Relaxed structures: Hf3Sn2S2Se8

In Hf3Sn2S2Se8, one Sn atom in 6 was replaced by Ga, Sb or Pb. All runs used one cell of 45 atoms, in which the atoms and the lattice relaxed.

Hf3Sn2S2Se8 (P-3m1), relaxed in r2SCAN+D3(BJ):
{"group": "P-3m1", "cell": {"a": 3.748, "c": 30.778}, "sites": [["Hf", "1a", 0, 0, 0], ["Hf", "2c", 0, 0, 0.3991], ["S", "2d", "1/3", "2/3", 0.2506], ["Se", "2d", "1/3", "2/3", 0.0507], ["Se", "2d", "1/3", "2/3", 0.4498], ["Se", "2d", "1/3", "2/3", 0.6515], ["Se", "2d", "1/3", "2/3", 0.8479], ["Sn", "2c", 0, 0, 0.2038]]}

Hf3Sn2S2Se8 (P-3m1), relaxed in rVV10:
{"group": "P-3m1", "cell": {"a": 3.808, "c": 30.588}, "sites": [["Hf", "1a", 0, 0, 0], ["Hf", "2c", 0, 0, 0.3989], ["S", "2d", "1/3", "2/3", 0.2525], ["Se", "2d", "1/3", "2/3", 0.0517], ["Se", "2d", "1/3", "2/3", 0.4506], ["Se", "2d", "1/3", "2/3", 0.6529], ["Se", "2d", "1/3", "2/3", 0.8494], ["Sn", "2c", 0, 0, 0.2042]]}

Ga substituting for Sn in Hf3Sn2S2Se8 (P-3m1), 1 in 6, spin-polarized, relaxed in r2SCAN+D3(BJ):
{"group": "P31m", "cell": {"a": 6.45, "c": 30.808}, "sites": [["Ga", "1a", 0, 0, 0.2081], ["Hf", "1a", 0, 0, 0.0009], ["Hf", "1a", 0, 0, 0.3978], ["Hf", "1a", 0, 0, 0.6003], ["Hf", "2b", "1/3", "2/3", 0.0008], ["Hf", "2b", "1/3", "2/3", 0.3979], ["Hf", "2b", "1/3", "2/3", 0.6003], ["S", "3c", 0, 0.3333, 0.7494], ["S", "3c", 0, 0.6746, 0.25], ["Se", "3c", 0, 0.3201, 0.1532], ["Se", "3c", 0, 0.3332, 0.9496], ["Se", "3c", 0, 0.3333, 0.5493], ["Se", "3c", 0, 0.3334, 0.3471], ["Se", "3c", 0, 0.6664, 0.0516], ["Se", "3c", 0, 0.6667, 0.8483], ["Se", "3c", 0, "2/3", 0.6512], ["Se", "3c", 0, 0.6667, 0.4491], ["Sn", "1a", 0, 0, 0.7964], ["Sn", "2b", "1/3", "2/3", 0.2047], ["Sn", "2b", "1/3", "2/3", 0.7964]]}

Ga substituting for Sn in Hf3Sn2S2Se8 (P-3m1), 1 in 6, spin-polarized, relaxed in rVV10:
{"group": "P31m", "cell": {"a": 6.563, "c": 30.483}, "sites": [["Ga", "1a", 0, 0, 0.2103], ["Hf", "1a", 0, 0, 0.0011], ["Hf", "1a", 0, 0, 0.3975], ["Hf", "1a", 0, 0, 0.6001], ["Hf", "2b", "1/3", "2/3", 0.0009], ["Hf", "2b", "1/3", "2/3", 0.3975], ["Hf", "2b", "1/3", "2/3", 0.6001], ["S", "3c", 0, 0.3263, 0.2525], ["S", "3c", 0, 0.6667, 0.7472], ["Se", "3c", 0, 0.3333, 0.4498], ["Se", "3c", 0, 0.3333, 0.6522], ["Se", "3c", 0, 0.3334, 0.8499], ["Se", "3c", 0, 0.3337, 0.053], ["Se", "3c", 0, 0.6666, 0.3455], ["Se", "3c", 0, 0.6667, 0.5479], ["Se", "3c", 0, 0.6669, 0.9485], ["Se", "3c", 0, 0.6822, 0.1522], ["Sn", "1a", 0, 0, 0.796], ["Sn", "2b", "1/3", "2/3", 0.2051], ["Sn", "2b", "1/3", "2/3", 0.796]]}

Sb substituting for Sn in Hf3Sn2S2Se8 (P-3m1), 1 in 6, relaxed in r2SCAN+D3(BJ):
{"group": "P31m", "cell": {"a": 6.498, "c": 30.813}, "sites": [["Hf", "1a", 0, 0, 0.0004], ["Hf", "1a", 0, 0, 0.3989], ["Hf", "1a", 0, 0, 0.6005], ["Hf", "2b", "1/3", "2/3", 0.0005], ["Hf", "2b", "1/3", "2/3", 0.3989], ["Hf", "2b", "1/3", "2/3", 0.6004], ["S", "3c", 0, 0.3333, 0.2505], ["S", "3c", 0, 0.6569, 0.749], ["Sb", "1a", 0, 0, 0.797], ["Se", "3c", 0, 0.3332, 0.051], ["Se", "3c", 0, 0.3333, 0.4494], ["Se", "3c", 0, 0.3334, 0.651], ["Se", "3c", 0, 0.3391, 0.8487], ["Se", "3c", 0, 0.6665, 0.9499], ["Se", "3c", 0, 0.6667, 0.1522], ["Se", "3c", 0, 0.6667, 0.3484], ["Se", "3c", 0, 0.6668, 0.5499], ["Sn", "1a", 0, 0, 0.2039], ["Sn", "2b", "1/3", "2/3", 0.2039], ["Sn", "2b", "1/3", "2/3", 0.796]]}

Sb substituting for Sn in Hf3Sn2S2Se8 (P-3m1), 1 in 6, relaxed in rVV10:
{"group": "P31m", "cell": {"a": 6.601, "c": 30.655}, "sites": [["Hf", "1a", 0, 0, 0.0007], ["Hf", "1a", 0, 0, 0.3986], ["Hf", "1a", 0, 0, 0.6005], ["Hf", "2b", "1/3", "2/3", 0.0008], ["Hf", "2b", "1/3", "2/3", 0.3986], ["Hf", "2b", "1/3", "2/3", 0.6003], ["S", "3c", 0, 0.3333, 0.2524], ["S", "3c", 0, 0.6556, 0.7471], ["Sb", "1a", 0, 0, 0.7971], ["Se", "3c", 0, 0.3331, 0.0524], ["Se", "3c", 0, 0.3333, 0.4502], ["Se", "3c", 0, 0.3335, 0.6519], ["Se", "3c", 0, 0.3401, 0.8504], ["Se", "3c", 0, 0.6665, 0.9492], ["Se", "3c", 0, 0.6666, 0.1507], ["Se", "3c", 0, 0.6667, 0.347], ["Se", "3c", 0, 0.6669, 0.5487], ["Sn", "1a", 0, 0, 0.2042], ["Sn", "2b", "1/3", "2/3", 0.2042], ["Sn", "2b", "1/3", "2/3", 0.7956]]}

Pb substituting for Sn in Hf3Sn2S2Se8 (P-3m1), 1 in 6, relaxed in r2SCAN+D3(BJ):
{"group": "P31m", "cell": {"a": 6.507, "c": 30.759}, "sites": [["Hf", "1a", 0, 0, 0.3994], ["Hf", "1a", 0, 0, 0.6011], ["Hf", "1a", 0, 0, 0.9995], ["Hf", "2b", "1/3", "2/3", 0.3994], ["Hf", "2b", "1/3", "2/3", 0.6011], ["Hf", "2b", "1/3", "2/3", 0.9996], ["Pb", "1a", 0, 0, 0.2031], ["S", "3c", 0, 0.3333, 0.7494], ["S", "3c", 0, 0.6554, 0.2518], ["Se", "3c", 0, 0.3332, 0.3488], ["Se", "3c", 0, 0.3333, 0.5505], ["Se", "3c", 0, 0.3334, 0.949], ["Se", "3c", 0, 0.3452, 0.1509], ["Se", "3c", 0, 0.6666, 0.4499], ["Se", "3c", 0, "2/3", 0.6516], ["Se", "3c", 0, 0.6667, 0.8478], ["Se", "3c", 0, 0.6668, 0.0502], ["Sn", "1a", 0, 0, 0.7961], ["Sn", "2b", "1/3", "2/3", 0.2043], ["Sn", "2b", "1/3", "2/3", 0.7961]]}

Pb substituting for Sn in Hf3Sn2S2Se8 (P-3m1), 1 in 6, relaxed in rVV10:
{"group": "P31m", "cell": {"a": 6.612, "c": 30.59}, "sites": [["Hf", "1a", 0, 0, 0.3994], ["Hf", "1a", 0, 0, 0.6013], ["Hf", "1a", 0, 0, 0.9993], ["Hf", "2b", "1/3", "2/3", 0.3993], ["Hf", "2b", "1/3", "2/3", 0.6013], ["Hf", "2b", "1/3", "2/3", 0.9995], ["Pb", "1a", 0, 0, 0.2027], ["S", "3c", 0, 0.3333, 0.7475], ["S", "3c", 0, 0.6553, 0.2538], ["Se", "3c", 0, 0.3332, 0.3478], ["Se", "3c", 0, 0.3333, 0.5497], ["Se", "3c", 0, 0.3335, 0.9478], ["Se", "3c", 0, 0.348, 0.1493], ["Se", "3c", 0, 0.6666, 0.451], ["Se", "3c", 0, 0.6667, 0.6529], ["Se", "3c", 0, 0.6667, 0.8492], ["Se", "3c", 0, 0.6669, 0.051], ["Sn", "1a", 0, 0, 0.7957], ["Sn", "2b", "1/3", "2/3", 0.205], ["Sn", "2b", "1/3", "2/3", 0.7957]]}
